Relaxed structures: LaRu12B6

In LaRu12B6, every La atom was replaced by Y or Dy. Each began in the structure of LaRu12B6, and the atoms and the lattice relaxed within its symmetry.

LaRu12B6 (R-3m), relaxed in r2SCAN (our DFT code):
{"group": "R-3m", "cell": {"a": 10.058, "c": 8.124}, "sites": [["B", "18h", 0.0331, 0.5165, 0.2814], ["La", "3a", 0, 0, 0], ["Ru", "18g", 0, 0.3673, 0.5], ["Ru", "18h", 0.0901, 0.1803, 0.365]]}

LaRu12B6 (R-3m), relaxed in LDA+SOC (our DFT code):
{"group": "R-3m", "cell": {"a": 9.951, "c": 8.023}, "sites": [["B", "18h", 0.0326, 0.5163, 0.2805], ["La", "3a", 0, 0, 0], ["Ru", "18g", 0, 0.3679, 0.5], ["Ru", "18h", 0.0898, 0.1796, 0.3639]]}

LaRu12B6 (R-3m), relaxed in r2SCAN+SOC (our DFT code):
{"group": "R-3m", "cell": {"a": 10.061, "c": 8.119}, "sites": [["B", "18h", 0.033, 0.5165, 0.2811], ["La", "3a", 0, 0, 0], ["Ru", "18g", 0, 0.3674, 0.5], ["Ru", "18h", 0.0902, 0.1804, 0.3651]]}

YRu12B6 (R-3m), relaxed in PBEsol (VASP):
{"group": "R-3m", "cell": {"a": 9.984, "c": 8.027}, "sites": [["B", "18h", 0.0306, 0.5153, 0.2788], ["Ru", "18g", 0, 0.3687, 0.5], ["Ru", "18h", 0.0893, 0.1785, 0.3623], ["Y", "3a", 0, 0, 0]]}

YRu12B6 (R-3m), relaxed in LDA+SOC (our DFT code):
{"group": "R-3m", "cell": {"a": 9.924, "c": 7.974}, "sites": [["B", "18h", 0.0306, 0.5153, 0.2786], ["Ru", "18g", 0, 0.3687, 0.5], ["Ru", "18h", 0.0892, 0.1784, 0.3621], ["Y", "3a", 0, 0, 0]]}

YRu12B6 (R-3m), relaxed in r2SCAN+SOC (our DFT code):
{"group": "R-3m", "cell": {"a": 10.026, "c": 8.068}, "sites": [["B", "18h", 0.0306, 0.5153, 0.2789], ["Ru", "18g", 0, 0.3683, 0.5], ["Ru", "18h", 0.0895, 0.1789, 0.3631], ["Y", "3a", 0, 0, 0]]}

YRu12B6 (R-3m), relaxed in HSE06 (our DFT code):
{"group": "R-3m", "cell": {"a": 9.96, "c": 8.048}, "sites": [["B", "18h", 0.0304, 0.5152, 0.2787], ["Ru", "18g", 0, 0.3674, 0.5], ["Ru", "18h", 0.0901, 0.1802, 0.3638], ["Y", "3a", 0, 0, 0]]}
